Relaxed structures: Mo4S4Se3Te

Superlattices of Mo4S4Se3Te and W4S4Se3Te were built with (001) interfaces. Each has n planes of Mo and then n of W, and n was varied. Indices refer to the conventional cell of the ordered crystal (Pm). Each stands free: its atoms and lattice relaxed, so the two kinds of layer share one in-plane lattice. The two pure crystals are given unstrained, in the same structure.

Mo2W2S4Se3Te (Pm), 1 + 1 superlattice, relaxed in rev-vdW-DF2 (VASP):
{"group": "Pm", "cell": {"a": 5.632, "b": 3.26, "c": 12.946, "beta": 90.44}, "sites": [["Mo", "1a", 0.1597, 0, 0.7407], ["Mo", "1b", 0.6599, 0.5, 0.7415], ["S", "1a", 0.17, 0, 0.1332], ["S", "1b", 0.3253, 0.5, 0.6252], ["S", "1b", 0.6729, 0.5, 0.1303], ["S", "1b", 0.675, 0.5, 0.3703], ["Se", "1a", 0.1766, 0, 0.3836], ["Se", "1a", 0.8225, 0, 0.6096], ["Se", "1a", 0.8294, 0, 0.8719], ["Te", "1b", 0.3286, 0.5, 0.8921], ["W", "1a", 0.8369, 0, 0.2511], ["W", "1b", 0.3431, 0.5, 0.2506]]}

Mo2W2S4Se3Te (Pm), 2 + 2 superlattice, relaxed in r2SCAN+D3(BJ) (VASP):
{"group": "Pm", "cell": {"a": 5.632, "b": 3.26, "c": 25.834, "beta": 90.39}, "sites": [["Mo", "1a", 0.1594, 0, 0.871], ["Mo", "1a", 0.8363, 0, 0.1252], ["Mo", "1b", 0.3426, 0.5, 0.1249], ["Mo", "1b", 0.6598, 0.5, 0.8712], ["S", "1a", 0.1698, 0, 0.0669], ["S", "1a", 0.1707, 0, 0.5674], ["S", "1b", 0.3254, 0.5, 0.8137], ["S", "1b", 0.3259, 0.5, 0.3124], ["S", "1b", 0.6726, 0.5, 0.0655], ["S", "1b", 0.6734, 0.5, 0.5659], ["S", "1b", 0.6741, 0.5, 0.1841], ["S", "1b", 0.6751, 0.5, 0.685], ["Se", "1a", 0.1758, 0, 0.1904], ["Se", "1a", 0.1765, 0, 0.6914], ["Se", "1a", 0.8227, 0, 0.806], ["Se", "1a", 0.8233, 0, 0.3047], ["Se", "1a", 0.8288, 0, 0.9358], ["Se", "1a", 0.8295, 0, 0.4351], ["Te", "1b", 0.3283, 0.5, 0.946], ["Te", "1b", 0.3289, 0.5, 0.4454], ["W", "1a", 0.1603, 0, 0.3701], ["W", "1a", 0.8372, 0, 0.6258], ["W", "1b", 0.3435, 0.5, 0.6256], ["W", "1b", 0.6601, 0.5, 0.3703]]}

Mo2W2S4Se3Te (Pm), 2 + 2 superlattice, relaxed in rev-vdW-DF2 (VASP):
{"group": "Pm", "cell": {"a": 5.634, "b": 3.262, "c": 25.84, "beta": 90.43}, "sites": [["Mo", "1a", 0.1593, 0, 0.8711], ["Mo", "1a", 0.8366, 0, 0.1249], ["Mo", "1b", 0.3429, 0.5, 0.1246], ["Mo", "1b", 0.6595, 0.5, 0.8714], ["S", "1a", 0.1698, 0, 0.0662], ["S", "1a", 0.1706, 0, 0.5668], ["S", "1b", 0.3249, 0.5, 0.8133], ["S", "1b", 0.3253, 0.5, 0.3117], ["S", "1b", 0.6728, 0.5, 0.0647], ["S", "1b", 0.6736, 0.5, 0.5653], ["S", "1b", 0.6746, 0.5, 0.1843], ["S", "1b", 0.6756, 0.5, 0.6855], ["Se", "1a", 0.1764, 0, 0.1909], ["Se", "1a", 0.1771, 0, 0.6922], ["Se", "1a", 0.8222, 0, 0.8054], ["Se", "1a", 0.8226, 0, 0.3039], ["Se", "1a", 0.8289, 0, 0.9368], ["Se", "1a", 0.8295, 0, 0.4359], ["Te", "1b", 0.3282, 0.5, 0.9469], ["Te", "1b", 0.3286, 0.5, 0.4463], ["W", "1a", 0.1601, 0, 0.37], ["W", "1a", 0.8375, 0, 0.6258], ["W", "1b", 0.3437, 0.5, 0.6256], ["W", "1b", 0.6596, 0.5, 0.3703]]}

W4S4Se3Te (Pm), relaxed in rev-vdW-DF2 (VASP):
{"group": "Pm", "cell": {"a": 5.635, "b": 3.262, "c": 12.968, "beta": 90.43}, "sites": [["S", "1a", 0.8298, 0, 0.8668], ["S", "1b", 0.325, 0.5, 0.6301], ["S", "1b", 0.3269, 0.5, 0.8697], ["S", "1b", 0.6748, 0.5, 0.3752], ["Se", "1a", 0.1707, 0, 0.1276], ["Se", "1a", 0.1775, 0, 0.3907], ["Se", "1a", 0.8234, 0, 0.617], ["Te", "1b", 0.6716, 0.5, 0.107], ["W", "1a", 0.163, 0, 0.7491], ["W", "1a", 0.8401, 0, 0.2589], ["W", "1b", 0.3405, 0.5, 0.2583], ["W", "1b", 0.6567, 0.5, 0.7496]]}
